Relaxed structures: LaScGa2

The amount of Li in LaScGa2 was varied, by putting it in place of one Ga atom in cells of 40, 16 and 8 atoms. In each cell the atoms and the lattice relaxed.

LaScGa2 (P4/mmm), relaxed in LDA (GPAW):
{"group": "P4/mmm", "cell": {"a": 3.455, "c": 7.003}, "sites": [["Ga", "2h", 0.5, 0.5, 0.293], ["La", "1a", 0, 0, 0], ["Sc", "1b", 0, 0, 0.5]]}

LaScGa2 (P4/mmm), relaxed in revTPSS (VASP):
{"group": "P4/mmm", "cell": {"a": 3.513, "c": 7.063}, "sites": [["Ga", "2h", 0.5, 0.5, 0.2925], ["La", "1a", 0, 0, 0], ["Sc", "1b", 0, 0, 0.5]]}

LaScGa2 (P4/mmm), relaxed in HSE06 (our DFT code):
{"group": "P4/mmm", "cell": {"a": 3.553, "c": 7.149}, "sites": [["Ga", "2h", 0.5, 0.5, 0.293], ["La", "1a", 0, 0, 0], ["Sc", "1b", 0, 0, 0.5]]}

LaScGa2 (P4/mmm), relaxed in HISS (our DFT code):
{"group": "P4/mmm", "cell": {"a": 3.551, "c": 7.134}, "sites": [["Ga", "2h", 0.5, 0.5, 0.2944], ["La", "1a", 0, 0, 0], ["Sc", "1b", 0, 0, 0.5]]}

Li substituting for Ga in LaScGa2 (P4/mmm), 5% Li, relaxed in r2SCAN (our DFT code):
{"group": "I4", "cell": {"a": 11.242, "c": 14.243}, "sites": [["Ga", "2a", 0, 0, 0.2469], ["Ga", "2a", 0, 0, 0.4481], ["Ga", "2a", 0, 0, 0.7462], ["Ga", "8c", 0.0909, 0.7115, 0.9533], ["Ga", "8c", 0.0943, 0.7, 0.7466], ["Ga", "8c", 0.1016, 0.6988, 0.2488], ["Ga", "8c", 0.1064, 0.6984, 0.4507], ["La", "4b", 0, 0.5, 0.0998], ["La", "8c", 0.0958, 0.2015, 0.5963], ["La", "8c", 0.1053, 0.204, 0.105], ["Li", "2a", 0, 0, 0.9569], ["Sc", "4b", 0, 0.5, 0.3537], ["Sc", "8c", 0.099, 0.2055, 0.3518], ["Sc", "8c", 0.1028, 0.1953, 0.8461]]}

Li substituting for Ga in LaScGa2 (P4/mmm), 5% Li, relaxed in PBEsol (our DFT code):
{"group": "I4", "cell": {"a": 11.074, "c": 14.142}, "sites": [["Ga", "2a", 0, 0, 0.2446], ["Ga", "2a", 0, 0, 0.4514], ["Ga", "2a", 0, 0, 0.7463], ["Ga", "8c", 0.0936, 0.71, 0.9542], ["Ga", "8c", 0.0963, 0.6996, 0.7456], ["Ga", "8c", 0.1005, 0.6992, 0.2469], ["Ga", "8c", 0.105, 0.699, 0.4525], ["La", "4b", 0, 0.5, 0.0994], ["La", "8c", 0.0967, 0.2012, 0.5975], ["La", "8c", 0.1043, 0.2036, 0.1039], ["Li", "2a", 0, 0, 0.9573], ["Sc", "4b", 0, 0.5, 0.353], ["Sc", "8c", 0.0991, 0.2034, 0.3516], ["Sc", "8c", 0.1017, 0.1971, 0.8467]]}

Li substituting for Ga in LaScGa2 (P4/mmm), 5% Li, relaxed in HSE06 (our DFT code):
{"group": "I4", "cell": {"a": 11.258, "c": 14.274}, "sites": [["Ga", "2a", 0, 0, 0.2457], ["Ga", "2a", 0, 0, 0.4488], ["Ga", "2a", 0, 0, 0.7446], ["Ga", "8c", 0.0911, 0.7108, 0.9542], ["Ga", "8c", 0.0943, 0.7004, 0.7456], ["Ga", "8c", 0.1027, 0.6986, 0.248], ["Ga", "8c", 0.1071, 0.6982, 0.4514], ["La", "4b", 0, 0.5, 0.0998], ["La", "8c", 0.0956, 0.2017, 0.5963], ["La", "8c", 0.1048, 0.2036, 0.1048], ["Li", "2a", 0, 0, 0.9585], ["Sc", "4b", 0, 0.5, 0.3535], ["Sc", "8c", 0.0986, 0.206, 0.3517], ["Sc", "8c", 0.1021, 0.1942, 0.8469]]}

Li substituting for Ga in LaScGa2 (P4/mmm), 5% Li, relaxed in HISS (our DFT code):
{"group": "I4", "cell": {"a": 11.259, "c": 14.239}, "sites": [["Ga", "2a", 0, 0, 0.2474], ["Ga", "2a", 0, 0, 0.4462], ["Ga", "2a", 0, 0, 0.7431], ["Ga", "8c", 0.0888, 0.7112, 0.9539], ["Ga", "8c", 0.0922, 0.701, 0.746], ["Ga", "8c", 0.1041, 0.6979, 0.2494], ["Ga", "8c", 0.1087, 0.6975, 0.4501], ["La", "4b", 0, 0.5, 0.1001], ["La", "8c", 0.0952, 0.2019, 0.5953], ["La", "8c", 0.1055, 0.2042, 0.1058], ["Li", "2a", 0, 0, 0.9599], ["Sc", "4b", 0, 0.5, 0.3538], ["Sc", "8c", 0.0983, 0.2079, 0.3517], ["Sc", "8c", 0.1028, 0.192, 0.8467]]}

Li substituting for Ga in LaScGa2 (P4/mmm), 12.5% Li, relaxed in r2SCAN (our DFT code):
{"group": "I4mm", "cell": {"a": 7.089, "c": 14.343}, "sites": [["Ga", "2a", 0, 0, 0.3906], ["Ga", "2a", 0, 0, 0.6005], ["Ga", "2a", 0, 0, 0.9037], ["Ga", "4b", 0, 0.5, 0.1012], ["Ga", "4b", 0, 0.5, 0.3965], ["La", "8c", 0.2441, 0.2441, 0.7519], ["Li", "2a", 0, 0, 0.1055], ["Sc", "8c", 0.2474, 0.2474, 0.4991]]}

Li substituting for Ga in LaScGa2 (P4/mmm), 12.5% Li, relaxed in PBEsol (our DFT code):
{"group": "I4mm", "cell": {"a": 6.983, "c": 14.234}, "sites": [["Ga", "2a", 0, 0, 0.3901], ["Ga", "2a", 0, 0, 0.6013], ["Ga", "2a", 0, 0, 0.9021], ["Ga", "4b", 0, 0.5, 0.1026], ["Ga", "4b", 0, 0.5, 0.3956], ["La", "8c", 0.2442, 0.2442, 0.7517], ["Li", "2a", 0, 0, 0.1069], ["Sc", "8c", 0.2481, 0.2481, 0.4991]]}

Li substituting for Ga in LaScGa2 (P4/mmm), 12.5% Li, relaxed in HSE06 (our DFT code):
{"group": "I4mm", "cell": {"a": 7.101, "c": 14.345}, "sites": [["Ga", "2a", 0, 0, 0.3902], ["Ga", "2a", 0, 0, 0.601], ["Ga", "2a", 0, 0, 0.9025], ["Ga", "4b", 0, 0.5, 0.1019], ["Ga", "4b", 0, 0.5, 0.3953], ["La", "8c", 0.245, 0.245, 0.752], ["Li", "2a", 0, 0, 0.1061], ["Sc", "8c", 0.2477, 0.2477, 0.4995]]}

Li substituting for Ga in LaScGa2 (P4/mmm), 12.5% Li, relaxed in HISS (our DFT code):
{"group": "I4mm", "cell": {"a": 7.099, "c": 14.322}, "sites": [["Ga", "2a", 0, 0, 0.3907], ["Ga", "2a", 0, 0, 0.6003], ["Ga", "2a", 0, 0, 0.9027], ["Ga", "4b", 0, 0.5, 0.101], ["Ga", "4b", 0, 0.5, 0.3959], ["La", "8c", 0.2447, 0.2447, 0.7521], ["Li", "2a", 0, 0, 0.1062], ["Sc", "8c", 0.2477, 0.2477, 0.4994]]}

Li substituting for Ga in LaScGa2 (P4/mmm), 25% Li, relaxed in r2SCAN (our DFT code):
8
Lattice="3.5159 3.5159 0 3.5159 -3.5159 0 -3.5159 0 -7.338" pbc="T T T"
Li 1.758 -1.758 -5.179
Ga 1.758 1.758 -5.159
Sc 0 0 -3.622
Sc 3.516 0 -3.622
Ga 1.758 -1.758 -2.183
Ga 1.758 1.758 -2.104
La 0 0 -0.073
La 3.516 0 -0.073

Li substituting for Ga in LaScGa2 (P4/mmm), 25% Li, relaxed in PBEsol (our DFT code):
8
Lattice="3.4642 3.4642 0 3.4642 -3.4642 0 -3.4642 0 -7.2698" pbc="T T T"
Li 1.732 -1.732 -5.149
Ga 1.732 1.732 -5.132
Sc 0 0 -3.591
Sc 3.464 0 -3.591
Ga 1.732 -1.732 -2.151
Ga 1.732 1.732 -2.068
La 0 0 -0.063
La 3.464 0 -0.063

Li substituting for Ga in LaScGa2 (P4/mmm), 25% Li, relaxed in revTPSS (VASP):
8
Lattice="3.4791 3.4791 0 3.4791 -3.4791 0 -3.4791 0 -7.2759" pbc="T T T"
Li 1.74 -1.74 -5.156
Ga 1.74 1.74 -5.134
Sc 0 0 -3.596
Sc 3.479 0 -3.596
Ga 1.74 -1.74 -2.147
Ga 1.74 1.74 -2.072
La 0 0 -0.063
La 3.479 0 -0.063

Li substituting for Ga in LaScGa2 (P4/mmm), 25% Li, relaxed in HSE06 (our DFT code):
8
Lattice="3.5227 3.5227 0 3.5227 -3.5227 0 -3.5227 0 -7.3402" pbc="T T T"
Li 1.761 -1.761 -5.193
Ga 1.761 1.761 -5.167
Sc 0 0 -3.629
Sc 3.523 0 -3.629
Ga 1.761 -1.761 -2.165
Ga 1.761 1.761 -2.09
La 0 0 -0.074
La 3.523 0 -0.074

Li substituting for Ga in LaScGa2 (P4/mmm), 25% Li, relaxed in HISS (our DFT code):
8
Lattice="3.5223 3.5223 0 3.5223 -3.5223 0 -3.5223 0 -7.3336" pbc="T T T"
Li 1.761 -1.761 -5.185
Ga 1.761 1.761 -5.151
Sc 0 0 -3.624
Sc 3.522 0 -3.624
Ga 1.761 -1.761 -2.166
Ga 1.761 1.761 -2.097
La 0 0 -0.077
La 3.522 0 -0.077
